Relaxed structures: Cd5Zn5S2Te8

Biaxial strain was applied to Cd5Zn5S2Te8 in the (100) plane. Positive strain is tensile. Indices refer to the conventional cell of the ordered crystal (Cm). The atoms and the rest of the lattice relaxed, so that the only stress is the imposed one.

Cd5Zn5S2Te8 (Cm), -1% biaxial strain in the (100) plane, relaxed in PBEsol:
{"group": "Cm", "cell": {"a": 35.881, "b": 4.297, "c": 7.452, "beta": 93.87}, "sites": [["Cd", "2a", 0.0052, 0.5, 0.4986], ["Cd", "2a", 0.009, 0, 0.0057], ["Cd", "2a", 0.0942, 0, 0.6961], ["Cd", "2a", 0.2002, 0.5, 0.907], ["Cd", "2a", 0.3012, 0.5, 0.5948], ["S", "2a", 0.0754, 0.5, 0.5085], ["S", "2a", 0.079, 0, 0.0428], ["Te", "2a", 0.1683, 0.5, 0.2337], ["Te", "2a", 0.1721, 0, 0.7109], ["Te", "2a", 0.2696, 0, 0.407], ["Te", "2a", 0.2774, 0.5, 0.9391], ["Te", "2a", 0.3754, 0, 0.1271], ["Te", "2a", 0.3789, 0.5, 0.6273], ["Te", "2a", 0.4732, 0.5, 0.3201], ["Te", "2a", 0.4756, 0, 0.8285], ["Zn", "2a", 0.0944, 0.5, 0.2034], ["Zn", "2a", 0.1961, 0, 0.3909], ["Zn", "2a", 0.302, 0, 0.1047], ["Zn", "2a", 0.4005, 0.5, 0.2983], ["Zn", "2a", 0.4021, 0, 0.8055]]}

Cd5Zn5S2Te8 (Cm), +1% biaxial strain in the (100) plane, relaxed in PBEsol:
{"group": "Cm", "cell": {"a": 35.362, "b": 4.384, "c": 7.602, "beta": 94.0}, "sites": [["Cd", "2a", 0.0044, 0.5, 0.4985], ["Cd", "2a", 0.0084, 0, 0.0053], ["Cd", "2a", 0.0936, 0, 0.6951], ["Cd", "2a", 0.1988, 0.5, 0.9058], ["Cd", "2a", 0.3001, 0.5, 0.5965], ["S", "2a", 0.0758, 0.5, 0.5088], ["S", "2a", 0.0795, 0, 0.043], ["Te", "2a", 0.1691, 0.5, 0.2348], ["Te", "2a", 0.1727, 0, 0.7099], ["Te", "2a", 0.2706, 0, 0.4071], ["Te", "2a", 0.2776, 0.5, 0.9398], ["Te", "2a", 0.3761, 0, 0.1269], ["Te", "2a", 0.3794, 0.5, 0.6273], ["Te", "2a", 0.474, 0.5, 0.3207], ["Te", "2a", 0.4764, 0, 0.8285], ["Zn", "2a", 0.0942, 0.5, 0.2048], ["Zn", "2a", 0.1959, 0, 0.3911], ["Zn", "2a", 0.3015, 0, 0.1031], ["Zn", "2a", 0.4001, 0.5, 0.2985], ["Zn", "2a", 0.4017, 0, 0.8044]]}

Cd5Zn5S2Te8 (Cm), +2% biaxial strain in the (100) plane, relaxed in PBEsol:
{"group": "Cm", "cell": {"a": 35.114, "b": 4.427, "c": 7.677, "beta": 94.07}, "sites": [["Cd", "2a", 0.2003, 0, 0.4029], ["Cd", "2a", 0.3018, 0, 0.0946], ["Cd", "2a", 0.4067, 0.5, 0.3055], ["Cd", "2a", 0.492, 0.5, 0.9949], ["Cd", "2a", 0.496, 0, 0.5016], ["S", "2a", 0.4203, 0.5, 0.9569], ["S", "2a", 0.424, 0, 0.4911], ["Te", "2a", 0.0232, 0.5, 0.1716], ["Te", "2a", 0.0256, 0, 0.679], ["Te", "2a", 0.1204, 0, 0.3728], ["Te", "2a", 0.1236, 0.5, 0.8732], ["Te", "2a", 0.2223, 0, 0.0599], ["Te", "2a", 0.2289, 0.5, 0.5927], ["Te", "2a", 0.327, 0.5, 0.2903], ["Te", "2a", 0.3305, 0, 0.7648], ["Zn", "2a", 0.0985, 0.5, 0.1961], ["Zn", "2a", 0.1001, 0, 0.7014], ["Zn", "2a", 0.1988, 0.5, 0.8975], ["Zn", "2a", 0.3042, 0.5, 0.6088], ["Zn", "2a", 0.4059, 0, 0.7944]]}

Cd5Zn5S2Te8 (Cm), +2% biaxial strain in the (100) plane, other dimensions held, relaxed in PBEsol:
{"group": "Cm", "cell": {"a": 35.619, "b": 4.427, "c": 7.677, "beta": 94.02}, "sites": [["Cd", "2a", 0.0042, 0.5, 0.4983], ["Cd", "2a", 0.008, 0, 0.0053], ["Cd", "2a", 0.0938, 0, 0.6942], ["Cd", "2a", 0.1987, 0.5, 0.9057], ["Cd", "2a", 0.3001, 0.5, 0.5969], ["S", "2a", 0.0756, 0.5, 0.5086], ["S", "2a", 0.0791, 0, 0.0426], ["Te", "2a", 0.1693, 0.5, 0.2349], ["Te", "2a", 0.1729, 0, 0.7102], ["Te", "2a", 0.2708, 0, 0.4075], ["Te", "2a", 0.2776, 0.5, 0.94], ["Te", "2a", 0.3761, 0, 0.1267], ["Te", "2a", 0.3793, 0.5, 0.627], ["Te", "2a", 0.4741, 0.5, 0.321], ["Te", "2a", 0.4765, 0, 0.8282], ["Zn", "2a", 0.0943, 0.5, 0.2057], ["Zn", "2a", 0.196, 0, 0.3916], ["Zn", "2a", 0.3015, 0, 0.1031], ["Zn", "2a", 0.4002, 0.5, 0.2986], ["Zn", "2a", 0.4018, 0, 0.8039]]}
